Relaxed structures: PtSi

Films of PtSi with (010) faces were cut to different thicknesses. Each has the bulk's composition, and bare surfaces. The in-plane lattice was held at the bulk's, and all atoms relaxed.

PtSi (Pnma), relaxed in AM05 (SIESTA):
{"group": "Pnma", "cell": {"a": 5.582, "b": 3.592, "c": 5.92}, "sites": [["Pt", "4c", 0.0001, 0.25, 0.8095], ["Si", "4c", 0.1751, 0.25, 0.4165]]}

The (010) surface of PtSi (Pnma), 3.6 Å film, relaxed in PBE (VASP):
8
Lattice="5.9781 0 0 0 5.6566 0 0 0 14.8177" pbc="T T F"
Si 0 1.414 6.075
Si 2.989 4.242 6.075
Pt 1.495 0 7.408
Pt 4.484 0 7.409
Pt 1.495 2.828 7.408
Pt 4.484 2.828 7.409
Si 2.989 1.414 8.742
Si 0 4.242 8.742

The (010) surface of PtSi (Pnma), 3.6 Å film, relaxed in AM05 (SIESTA):
8
Lattice="5.9201 0 0 0 5.5802 0 0 0 14.8177" pbc="T T F"
Si 0 1.395 6.047
Si 2.96 4.185 6.047
Pt 1.48 0 7.408
Pt 4.44 0 7.409
Pt 1.48 2.79 7.408
Pt 4.44 2.79 7.409
Si 2.96 1.395 8.771
Si 0 4.185 8.771

The (010) surface of PtSi (Pnma), 5.5 Å film, relaxed in PBE (VASP):
12
Lattice="5.9781 0 0 0 5.6566 0 0 0 16.6354" pbc="T T F"
Si 5.6 1.815 6.561
Si 3.367 4.644 6.561
Pt 1.803 2.801 6.684
Pt 1.186 5.629 6.684
Pt 4.745 0.007 8.318
Si 2.505 1.098 8.318
Pt 4.222 2.835 8.318
Si 0.484 3.926 8.318
Pt 1.803 2.801 9.952
Pt 1.186 5.629 9.952
Si 5.6 1.815 10.074
Si 3.367 4.644 10.074

The (010) surface of PtSi (Pnma), 5.5 Å film, relaxed in AM05 (SIESTA):
12
Lattice="5.9201 0 0 0 5.5802 0 0 0 16.6354" pbc="T T F"
Si 5.516 1.809 6.546
Si 3.364 4.599 6.546
Pt 1.797 2.748 6.688
Pt 1.163 5.538 6.688
Pt 4.716 0.024 8.318
Si 2.472 1.059 8.318
Pt 4.165 2.815 8.318
Si 0.488 3.849 8.318
Pt 1.797 2.748 9.948
Pt 1.163 5.538 9.948
Si 5.516 1.809 10.089
Si 3.364 4.599 10.089

The (010) surface of PtSi (Pnma), 7.3 Å film, relaxed in PBE (VASP):
16
Lattice="5.9781 0 0 0 5.6566 0 0 0 18.453" pbc="T T F"
Si 5.598 1.802 6.523
Si 3.369 4.63 6.523
Pt 1.803 2.763 6.708
Pt 1.186 5.591 6.708
Si 2.5 1.044 8.329
Pt 4.196 2.802 8.287
Si 0.489 3.873 8.329
Pt 4.772 5.63 8.287
Si 5.489 1.784 10.124
Si 3.478 4.612 10.124
Pt 1.206 0.026 10.166
Pt 1.783 2.855 10.166
Pt 4.792 0.065 11.745
Pt 4.175 2.894 11.745
Si 2.609 1.027 11.93
Si 0.38 3.855 11.93

The (010) surface of PtSi (Pnma), 7.3 Å film, relaxed in AM05 (SIESTA):
16
Lattice="5.9201 0 0 0 5.5802 0 0 0 18.453" pbc="T T F"
Si 5.512 1.818 6.521
Si 3.368 4.608 6.521
Pt 1.797 2.731 6.72
Pt 1.163 5.521 6.72
Pt 4.746 0.009 8.311
Si 2.47 1.02 8.342
Pt 4.134 2.799 8.311
Si 0.49 3.81 8.342
Si 5.43 1.77 10.112
Pt 1.786 2.781 10.142
Si 3.45 4.56 10.112
Pt 1.174 5.571 10.142
Pt 4.757 0.059 11.733
Pt 4.123 2.85 11.733
Si 2.552 0.972 11.932
Si 0.408 3.762 11.932
